Relaxed structures: W8NiIr11Co12

A second Ni atom was put on Ir sites at different distances from the first, in Ni-doped W2Ir3Co3. All runs used one cell of 32 atoms, in which the atoms and the lattice relaxed.

W8NiIr11Co12 (Cmm2), spin-polarized, relaxed in r2SCAN:
{"group": "Cmm2", "cell": {"a": 8.546, "b": 10.722, "c": 9.15}, "sites": [["Co", "4c", 0.25, 0.25, 0.9948], ["Co", "4d", 0.2499, 0, 0.4961], ["Co", "4e", 0, 0.1207, 0.5769], ["Co", "4e", 0, 0.128, 0.0759], ["Co", "4e", 0, 0.3731, 0.0734], ["Co", "4e", 0, 0.3798, 0.5778], ["Ir", "2a", 0, 0, 0.8299], ["Ir", "4e", 0, 0.2499, 0.3287], ["Ir", "8f", 0.2474, 0.3765, 0.741], ["Ir", "8f", 0.2499, 0.3743, 0.2394], ["Ni", "2b", 0, 0.5, 0.8345], ["W", "2a", 0, 0, 0.3337], ["W", "2b", 0, 0.5, 0.3338], ["W", "4c", 0.25, 0.25, 0.4995], ["W", "4d", 0.2483, 0.5, 0.9977], ["W", "4e", 0, 0.2525, 0.8327]]}

W8NiIr11Co12 (Cmm2), spin-polarized, relaxed in PBEsol:
{"group": "Cmm2", "cell": {"a": 8.446, "b": 10.663, "c": 9.111}, "sites": [["Co", "4c", 0.25, 0.25, 0.9965], ["Co", "4d", 0.248, 0.5, 0.498], ["Co", "4e", 0, 0.1219, 0.5758], ["Co", "4e", 0, 0.1274, 0.075], ["Co", "4e", 0, 0.372, 0.0735], ["Co", "4e", 0, 0.3784, 0.5752], ["Ir", "2a", 0, 0, 0.8282], ["Ir", "4e", 0, 0.2498, 0.3269], ["Ir", "8f", 0.247, 0.377, 0.7412], ["Ir", "8f", 0.2498, 0.374, 0.2389], ["Ni", "2b", 0, 0.5, 0.8281], ["W", "2a", 0, 0, 0.3374], ["W", "2b", 0, 0.5, 0.3365], ["W", "4c", 0.25, 0.25, 0.5006], ["W", "4d", 0.2473, 0.5, 0.9978], ["W", "4e", 0, 0.2524, 0.8357]]}

W4NiIr5Co6 (P1), close pair, spin-polarized, relaxed in r2SCAN:
32
Lattice="-4.2611 5.3258 0.0106 4.2763 5.3376 0.0061 0.0049 -0.0143 -9.1256" pbc="T T T"
Co 0.009 2.649 -9.067
W -4.237 5.291 -9.067
W 0.004 5.316 -9.088
Co 0.018 7.996 -9.052
W -2.129 2.686 -7.592
Ni -2.135 5.288 -7.588
W -2.123 7.965 -7.582
Ir 2.17 5.287 -7.548
Ir 0.027 1.294 -6.758
Ir -0.022 4.008 -6.751
Ir -0.004 6.683 -6.759
Ni 0.036 9.329 -6.756
Co -2.153 4.049 -5.288
Co 2.158 4.044 -5.268
Co -2.128 6.61 -5.274
Co 2.148 6.622 -5.266
W 0.005 2.661 -4.551
W 0.013 8.015 -4.568
Co 0.013 5.325 -4.524
Co 0.012 10.621 -4.539
Ir -2.13 2.66 -3.003
Ir 2.141 2.667 -3.003
W -2.127 5.329 -3.038
W 2.146 5.334 -3.039
Ir 0.004 1.334 -2.17
Ir 0.005 3.988 -2.176
Ir 0.012 6.672 -2.179
Ir 0.017 9.318 -2.164
Co -2.123 3.975 -0.657
Co 2.138 3.968 -0.684
Co -2.124 6.677 -0.654
Co 2.148 6.696 -0.675

W4NiIr5Co6 (P1), close pair, spin-polarized, relaxed in PBEsol:
32
Lattice="-4.2055 5.2934 0.0079 4.225 5.3089 0.0025 0.0058 -0.0089 -9.0889" pbc="T T T"
W 0.001 5.297 -9.056
Co 0.007 2.636 -9.047
W -4.174 5.26 -9.029
Co 0.025 7.95 -9.044
W -2.109 2.677 -7.582
W -2.085 7.92 -7.582
Ni -2.101 5.268 -7.513
Ir 2.141 5.272 -7.502
Ir 0.036 1.273 -6.733
Ir -0.017 3.989 -6.732
Ir -0.007 6.633 -6.73
Ni 0.034 9.28 -6.739
Co -2.118 4.003 -5.255
Co 2.128 4.007 -5.243
Co -2.103 6.585 -5.229
Co 2.143 6.593 -5.235
W 0.015 7.988 -4.573
W 0.007 2.655 -4.544
Co -4.188 5.279 -4.535
Co -0.011 5.308 -4.521
W -2.1 5.295 -3.058
W 2.122 5.301 -3.07
Ir -2.102 2.645 -2.976
Ir 2.115 2.654 -2.974
Ir 0.006 1.33 -2.158
Ir 0.007 3.963 -2.163
Ir 0.016 6.639 -2.173
Ir 0.019 9.264 -2.158
Co -2.101 3.94 -0.653
Co 2.118 3.951 -0.674
Co -2.089 6.648 -0.654
Co 2.122 6.654 -0.667

W4NiIr5Co6 (Pmm2), middle pair, spin-polarized, relaxed in r2SCAN:
{"group": "Pmm2", "cell": {"a": 4.26, "b": 5.341, "c": 9.121}, "sites": [["Co", "1a", 0, 0, 0.4967], ["Co", "1b", 0, 0.5, 0.9946], ["Co", "2h", 0.5, 0.2397, 0.5791], ["Co", "2h", 0.5, 0.2525, 0.0726], ["Ir", "1d", 0.5, 0.5, 0.328], ["Ir", "2g", 0, 0.2443, 0.7423], ["Ir", "2g", 0, 0.2511, 0.2391], ["Ni", "1c", 0.5, 0, 0.8331], ["W", "1a", 0, 0, 0.9954], ["W", "1b", 0, 0.5, 0.4992], ["W", "1c", 0.5, 0, 0.3344], ["W", "1d", 0.5, 0.5, 0.8326]]}

W4NiIr5Co6 (Pmm2), middle pair, spin-polarized, relaxed in PBEsol:
{"group": "Pmm2", "cell": {"a": 4.207, "b": 5.317, "c": 9.089}, "sites": [["Co", "1a", 0, 0, 0.4989], ["Co", "1b", 0, 0.5, 0.9961], ["Co", "2h", 0.5, 0.2439, 0.5764], ["Co", "2h", 0.5, 0.2536, 0.0725], ["Ir", "1d", 0.5, 0.5, 0.3265], ["Ir", "2g", 0, 0.2436, 0.7432], ["Ir", "2g", 0, 0.252, 0.2383], ["Ni", "1c", 0.5, 0, 0.8295], ["W", "1a", 0, 0, 0.9958], ["W", "1b", 0, 0.5, 0.5012], ["W", "1c", 0.5, 0, 0.3373], ["W", "1d", 0.5, 0.5, 0.8341]]}

W4NiIr5Co6 (Cmc21), far pair, spin-polarized, relaxed in r2SCAN:
{"group": "Cmc2_1", "cell": {"a": 8.514, "b": 10.673, "c": 9.14}, "sites": [["Co", "4a", 0, 0.0034, 0.0767], ["Co", "4a", 0, 0.2476, 0.0744], ["Co", "4a", 0, 0.254, 0.5771], ["Co", "4a", 0, 0.497, 0.5749], ["Co", "8b", 0.25, 0.3749, 0.4956], ["Ir", "4a", 0, 0.1248, 0.329], ["Ir", "8b", 0.247, 0.4984, 0.7404], ["Ir", "8b", 0.2471, 0.2515, 0.7405], ["Ni", "4a", 0, 0.375, 0.8335], ["W", "4a", 0, 0.1275, 0.8333], ["W", "4a", 0, 0.3774, 0.333], ["W", "8b", 0.2482, 0.3748, 0.9976]]}

W4NiIr5Co6 (Cmc21), far pair, spin-polarized, relaxed in PBEsol:
{"group": "Cmc2_1", "cell": {"a": 8.41, "b": 10.626, "c": 9.095}, "sites": [["Co", "4a", 0, 0.0022, 0.0755], ["Co", "4a", 0, 0.2469, 0.0741], ["Co", "4a", 0, 0.2525, 0.575], ["Co", "4a", 0, 0.4968, 0.5734], ["Co", "8b", 0.2477, 0.3751, 0.4976], ["Ir", "4a", 0, 0.1247, 0.3279], ["Ir", "8b", 0.2466, 0.498, 0.7406], ["Ir", "8b", 0.2469, 0.2522, 0.7407], ["Ni", "4a", 0, 0.3748, 0.8278], ["W", "4a", 0, 0.1274, 0.8363], ["W", "4a", 0, 0.3772, 0.3351], ["W", "8b", 0.2473, 0.3749, 0.9986]]}
